Crystal record: HfZrNbSe6 (R3)

HfZrNbSe6 was derived from Zr2TaSe6 (R-3; itself made from ZrSe2 by substitution) by replacing 50% of the Zr by Hf in an ordered pattern, then replacing Ta by Nb.

VASP relaxed the cell in r2SCAN+D3(BJ), with PBE PAW potentials (Se, Zr_sv, Nb_sv, Hf_pv), a 500 eV cutoff, Gaussian smearing of 0.1 eV. A copy was also relaxed with rev-vdW-DF2 (VASP).

Computing times, on virtual CPUs of a shared Intel Xeon server
Method | k-points | One run
r2SCAN+D3(BJ) (VASP) | 6×6×6 | not given
rev-vdW-DF2 (VASP) | 6×6×6 | not given
PBEsol+DMFT (w2dynamics) | 6×6×6 | 8.7 min on 8 CPUs
One run is the wall time to compute the 9-atom cell from scratch, at fixed geometry with those k-points, plus any analysis of its bands, orbitals and charges, which differs between methods. DMFT's k-points and times are for primitive cells, which can have fewer atoms, and one run covers its bands and all the iterations of its loop.

Optical values are for the mean permittivity over polarisations, from direct transitions, broadened by 0.1 eV or more, and lack excitons, local fields and phonons. They have a k-mesh of their own (8×8×8), which can leave them a few per cent off. Free electrons have Gaussian fillings of 0.2 eV here, and an assumed damping of 0.1 eV. In tests on known metals, the reflectance of orange or red light was typically 5 points off, but up to 30 in coloured ones such as copper and gold. In tests on known crystals, the index and extinction at 193 nm were typically 0.1 off, and at times 0.6. The density of states is a broadened average over interpolated bands, and can be 20% or more from the value at the Fermi level itself.

{"space_group": "R3 (No. 146, hexagonal axes)", "abc_angstrom": [6.346, 6.346, 18.55], "angles": [90, 90, 120], "sites": [["Se", "9b", 0.3298, 0.3379, 0.2527], ["Se", "9b", 0.0083, 0.3377, 0.0806], ["Hf", "3a", 0, 0, 0.1668], ["Zr", "3a", 0, 0, 0.8333], ["Nb", "3a", 0, 0, 0.5]]}

Property | r2SCAN+D3(BJ) | rev-vdW-DF2
Formation energy (eV/atom) | −1.323 | −1.153
Volume per atom (Å³) | 23.96 | 23.61
Reflectance at 589 nm (%) | 35.8 | 32.3
Refractive index at 589 nm | 2.37 | 2.14
Extinction coefficient at 193 nm | 2.11 | 2.04
Density of states at E_F (states/eV per atom) | 0.48 | 0.47

It has no band gap in r2SCAN+D3(BJ). Dynamical mean-field theory (PBEsol+DMFT in w2dynamics; U = 3 eV and J = 0.48 eV on Nb d; a static U of 3 eV on Se p) describes the paramagnet at 600 K. Such results depend on U and J, and some true Mott insulators stay metals. The paramagnet is a Fermi liquid. It has a mass enhancement of 1.1 and no large unscreened d moment.